Computed properties of KNbNCl (P-6m2)

KNbNCl was modelled from NaNbNCl (P-6m2; itself made from KNbS2 by substitution) by replacing Na by K.

How was it computed?
PBEsol: plane-wave DFT (VASP), gave the structure
MACE-MPA-0: machine-learned potential, relaxed for itself

Computing times, on virtual CPUs of a shared server
Method | k-points | One run
PBEsol (VASP) | 14×14×3 | 2.8 min on 1 CPU
MACE-MPA-0 | n/a | under 1 s on 1 CPU
One run is the wall time to compute the 8-atom cell from scratch, at fixed geometry with those k-points, plus any analysis of its bands, orbitals and charges, which differs between methods.

A machine-learned potential finds that this structure, once disturbed, distorts and gains at least 308 meV per atom. The density of states is a broadened average over interpolated bands, and can be 20% or more from the value at the Fermi level itself. A review of the runs doubts the density of states from PBEsol (VASP), as the k-mesh, or the interpolation on it, may be too coarse.

Where are the atoms?
data_KNbNCl
_symmetry_space_group_name_H-M 'P-6m2'
_symmetry_Int_Tables_number 187
_cell_length_a 3.129
_cell_length_b 3.129
_cell_length_c 15.346
_cell_angle_alpha 90
_cell_angle_beta 90
_cell_angle_gamma 120
loop_
_atom_site_label
_atom_site_fract_x
_atom_site_fract_y
_atom_site_fract_z
N1 0 0 0.0797
K1 0.6667 0.3333 0.2052
Cl1 0.3333 0.6667 0.3788
Nb1 0.6667 0.3333 0
Nb2 0.6667 0.3333 0.5

What does the calculation predict?
Property | PBEsol | MACE-MPA-0
Formation energy (eV/atom) | −0.601 | −0.533
Volume per atom (Å³) | 16.27 | 16.67
Density of states at E_F (states/eV per atom) | 0.55 | n/a

It has no band gap in PBEsol, and the states at the Fermi level are mainly Nb d.

What is known of its stability?
At 0 K, MACE-MPA-0 finds it unstable, with imaginary vibration at the zone centre (down to 130i cm⁻¹).